Relaxed structures: SrSnZr2O6

In SrSnZr2O6 at 4 GPa, every Zr atom was replaced by Ti or Hf. Each began in the structure of SrSnZr2O6, and the atoms and the lattice relaxed at 4 GPa within its symmetry.

SrSnTi2O6 (P4/mmm), at 4 GPa, relaxed in PBEsol (Quantum ESPRESSO):
{"group": "P4/mmm", "cell": {"a": 3.865, "c": 7.738}, "sites": [["O", "1c", 0.5, 0.5, 0], ["O", "1d", 0.5, 0.5, 0.5], ["O", "4i", 0, 0.5, 0.2463], ["Sn", "1b", 0, 0, 0.5], ["Sr", "1a", 0, 0, 0], ["Ti", "2h", 0.5, 0.5, 0.2492]]}

SrSnHf2O6 (P4/mmm), at 4 GPa, relaxed in PBEsol (Quantum ESPRESSO):
{"group": "P4/mmm", "cell": {"a": 4.062, "c": 8.13}, "sites": [["Hf", "2h", 0.5, 0.5, 0.2497], ["O", "1c", 0.5, 0.5, 0], ["O", "1d", 0.5, 0.5, 0.5], ["O", "4i", 0, 0.5, 0.2445], ["Sn", "1b", 0, 0, 0.5], ["Sr", "1a", 0, 0, 0]]}
